Relaxed structures: WGeSi

In WGeSi, one Si atom in 16 (next to 1 Ge, 4 Si and 5 W) was replaced by Al or Ga. All runs used one cell of 48 atoms, in which the atoms and the lattice relaxed.

WGeSi (P4mm), relaxed in r2SCAN:
{"group": "P4mm", "cell": {"a": 3.268, "c": 15.996}, "sites": [["Ge", "1a", 0, 0, 0.4185], ["Ge", "1a", 0, 0, 0.5855], ["Ge", "1b", 0.5, 0.5, 0.3266], ["Ge", "1b", 0.5, 0.5, 0.8344], ["Si", "1a", 0, 0, 0.0817], ["Si", "1a", 0, 0, 0.922], ["Si", "1b", 0.5, 0.5, 0.1631], ["Si", "1b", 0.5, 0.5, 0.6713], ["W", "1a", 0, 0, 0.2428], ["W", "1a", 0, 0, 0.7511], ["W", "1b", 0.5, 0.5, 0.0011], ["W", "1b", 0.5, 0.5, 0.5018]]}

WGeSi (P4mm), relaxed in r2SCAN+D3(BJ)-ATM:
{"group": "P4mm", "cell": {"a": 3.257, "c": 15.953}, "sites": [["Ge", "1a", 0, 0, 0.3267], ["Ge", "1a", 0, 0, 0.8345], ["Ge", "1b", 0.5, 0.5, 0.4184], ["Ge", "1b", 0.5, 0.5, 0.5855], ["Si", "1a", 0, 0, 0.1631], ["Si", "1a", 0, 0, 0.6712], ["Si", "1b", 0.5, 0.5, 0.0818], ["Si", "1b", 0.5, 0.5, 0.9219], ["W", "1a", 0, 0, 0.0011], ["W", "1a", 0, 0, 0.5017], ["W", "1b", 0.5, 0.5, 0.2429], ["W", "1b", 0.5, 0.5, 0.7511]]}

Al substituting for Si (next to 1 Ge, 4 Si and 5 W) in WGeSi (P4mm), 1 in 16, relaxed in r2SCAN:
{"group": "I4mm", "cell": {"a": 6.536, "c": 32.075}, "sites": [["Al", "2a", 0, 0, 0.4191], ["Ge", "2a", 0, 0, 0.0828], ["Ge", "2a", 0, 0, 0.3381], ["Ge", "2a", 0, 0, 0.5829], ["Ge", "2a", 0, 0, 0.8363], ["Ge", "4b", 0, 0.5, 0.0827], ["Ge", "4b", 0, 0.5, 0.3364], ["Ge", "8c", 0.2496, 0.2496, 0.2909], ["Ge", "8c", 0.2499, 0.2499, 0.7073], ["Si", "2a", 0, 0, 0.1645], ["Si", "2a", 0, 0, 0.6644], ["Si", "2a", 0, 0, 0.9187], ["Si", "4b", 0, 0.5, 0.1644], ["Si", "4b", 0, 0.5, 0.4183], ["Si", "8c", 0.249, 0.249, 0.459], ["Si", "8c", 0.2498, 0.2498, 0.039], ["W", "2a", 0, 0, 0.2492], ["W", "2a", 0, 0, 0.5008], ["W", "2a", 0, 0, 0.7488], ["W", "2a", 0, 0, 0.9996], ["W", "4b", 0, 0.5, 0.2488], ["W", "4b", 0, 0.5, 0.4997], ["W", "8c", 0.2463, 0.2463, 0.8778], ["W", "8c", 0.2498, 0.2498, 0.1246]]}

Al substituting for Si (next to 1 Ge, 4 Si and 5 W) in WGeSi (P4mm), 1 in 16, relaxed in PBEsol:
{"group": "I4mm", "cell": {"a": 6.511, "c": 32.092}, "sites": [["Al", "2a", 0, 0, 0.419], ["Ge", "2a", 0, 0, 0.0827], ["Ge", "2a", 0, 0, 0.3379], ["Ge", "2a", 0, 0, 0.5829], ["Ge", "2a", 0, 0, 0.836], ["Ge", "4b", 0, 0.5, 0.0826], ["Ge", "4b", 0, 0.5, 0.3362], ["Ge", "8c", 0.2496, 0.2496, 0.291], ["Ge", "8c", 0.2499, 0.2499, 0.7073], ["Si", "2a", 0, 0, 0.1647], ["Si", "2a", 0, 0, 0.6646], ["Si", "2a", 0, 0, 0.9186], ["Si", "4b", 0, 0.5, 0.1646], ["Si", "4b", 0, 0.5, 0.4182], ["Si", "8c", 0.2491, 0.2491, 0.4589], ["Si", "8c", 0.2499, 0.2499, 0.0392], ["W", "2a", 0, 0, 0.2493], ["W", "2a", 0, 0, 0.5008], ["W", "2a", 0, 0, 0.7488], ["W", "2a", 0, 0, 0.9996], ["W", "4b", 0, 0.5, 0.2488], ["W", "4b", 0, 0.5, 0.4996], ["W", "8c", 0.2463, 0.2463, 0.8777], ["W", "8c", 0.2497, 0.2497, 0.1246]]}

Al substituting for Si (next to 1 Ge, 4 Si and 5 W) in WGeSi (P4mm), 1 in 16, relaxed in r2SCAN+D3(BJ)-ATM:
{"group": "I4mm", "cell": {"a": 6.515, "c": 31.99}, "sites": [["Al", "2a", 0, 0, 0.4191], ["Ge", "2a", 0, 0, 0.0827], ["Ge", "2a", 0, 0, 0.338], ["Ge", "2a", 0, 0, 0.5829], ["Ge", "2a", 0, 0, 0.8362], ["Ge", "4b", 0, 0.5, 0.0827], ["Ge", "4b", 0, 0.5, 0.3363], ["Ge", "8c", 0.2496, 0.2496, 0.2909], ["Ge", "8c", 0.2499, 0.2499, 0.7073], ["Si", "2a", 0, 0, 0.1645], ["Si", "2a", 0, 0, 0.6645], ["Si", "2a", 0, 0, 0.9187], ["Si", "4b", 0, 0.5, 0.1645], ["Si", "4b", 0, 0.5, 0.4183], ["Si", "8c", 0.249, 0.249, 0.459], ["Si", "8c", 0.2499, 0.2499, 0.0391], ["W", "2a", 0, 0, 0.2493], ["W", "2a", 0, 0, 0.5008], ["W", "2a", 0, 0, 0.7488], ["W", "2a", 0, 0, 0.9996], ["W", "4b", 0, 0.5, 0.2488], ["W", "4b", 0, 0.5, 0.4997], ["W", "8c", 0.2464, 0.2464, 0.8777], ["W", "8c", 0.2498, 0.2498, 0.1246]]}

Ga substituting for Si (next to 1 Ge, 4 Si and 5 W) in WGeSi (P4mm), 1 in 16, relaxed in r2SCAN:
{"group": "I4mm", "cell": {"a": 6.537, "c": 32.077}, "sites": [["Ga", "2a", 0, 0, 0.4192], ["Ge", "2a", 0, 0, 0.0828], ["Ge", "2a", 0, 0, 0.3378], ["Ge", "2a", 0, 0, 0.583], ["Ge", "2a", 0, 0, 0.8361], ["Ge", "4b", 0, 0.5, 0.0827], ["Ge", "4b", 0, 0.5, 0.3365], ["Ge", "8c", 0.2497, 0.2497, 0.2908], ["Ge", "8c", 0.2499, 0.2499, 0.7073], ["Si", "2a", 0, 0, 0.1645], ["Si", "2a", 0, 0, 0.6644], ["Si", "2a", 0, 0, 0.9185], ["Si", "4b", 0, 0.5, 0.1644], ["Si", "4b", 0, 0.5, 0.4182], ["Si", "8c", 0.2499, 0.2499, 0.9591], ["Si", "8c", 0.2499, 0.2499, 0.5391], ["W", "2a", 0, 0, 0.2491], ["W", "2a", 0, 0, 0.501], ["W", "2a", 0, 0, 0.7488], ["W", "2a", 0, 0, 0.9997], ["W", "4b", 0, 0.5, 0.2488], ["W", "4b", 0, 0.5, 0.4996], ["W", "8c", 0.2461, 0.2461, 0.8778], ["W", "8c", 0.2497, 0.2497, 0.1246]]}

Ga substituting for Si (next to 1 Ge, 4 Si and 5 W) in WGeSi (P4mm), 1 in 16, relaxed in PBEsol:
{"group": "I4mm", "cell": {"a": 6.511, "c": 32.096}, "sites": [["Ga", "2a", 0, 0, 0.4191], ["Ge", "2a", 0, 0, 0.0827], ["Ge", "2a", 0, 0, 0.3376], ["Ge", "2a", 0, 0, 0.5829], ["Ge", "2a", 0, 0, 0.8359], ["Ge", "4b", 0, 0.5, 0.0826], ["Ge", "4b", 0, 0.5, 0.3363], ["Ge", "8c", 0.2497, 0.2497, 0.2909], ["Ge", "8c", 0.2499, 0.2499, 0.7073], ["Si", "2a", 0, 0, 0.1647], ["Si", "2a", 0, 0, 0.6646], ["Si", "2a", 0, 0, 0.9185], ["Si", "4b", 0, 0.5, 0.1646], ["Si", "4b", 0, 0.5, 0.4182], ["Si", "8c", 0.2499, 0.2499, 0.5393], ["Si", "8c", 0.25, 0.25, 0.959], ["W", "2a", 0, 0, 0.2491], ["W", "2a", 0, 0, 0.501], ["W", "2a", 0, 0, 0.7488], ["W", "2a", 0, 0, 0.9997], ["W", "4b", 0, 0.5, 0.2488], ["W", "4b", 0, 0.5, 0.4995], ["W", "8c", 0.2462, 0.2462, 0.8777], ["W", "8c", 0.2497, 0.2497, 0.1246]]}

Ga substituting for Si (next to 1 Ge, 4 Si and 5 W) in WGeSi (P4mm), 1 in 16, relaxed in r2SCAN+D3(BJ)-ATM:
{"group": "I4mm", "cell": {"a": 6.517, "c": 31.993}, "sites": [["Ga", "2a", 0, 0, 0.4192], ["Ge", "2a", 0, 0, 0.0827], ["Ge", "2a", 0, 0, 0.3377], ["Ge", "2a", 0, 0, 0.5829], ["Ge", "2a", 0, 0, 0.8361], ["Ge", "4b", 0, 0.5, 0.0827], ["Ge", "4b", 0, 0.5, 0.3364], ["Ge", "8c", 0.2497, 0.2497, 0.2909], ["Ge", "8c", 0.2499, 0.2499, 0.7072], ["Si", "2a", 0, 0, 0.1645], ["Si", "2a", 0, 0, 0.6645], ["Si", "2a", 0, 0, 0.9185], ["Si", "4b", 0, 0.5, 0.1644], ["Si", "4b", 0, 0.5, 0.4182], ["Si", "8c", 0.2499, 0.2499, 0.9591], ["Si", "8c", 0.2499, 0.2499, 0.5391], ["W", "2a", 0, 0, 0.2491], ["W", "2a", 0, 0, 0.501], ["W", "2a", 0, 0, 0.7488], ["W", "2a", 0, 0, 0.9997], ["W", "4b", 0, 0.5, 0.2488], ["W", "4b", 0, 0.5, 0.4996], ["W", "8c", 0.2462, 0.2462, 0.8778], ["W", "8c", 0.2497, 0.2497, 0.1246]]}
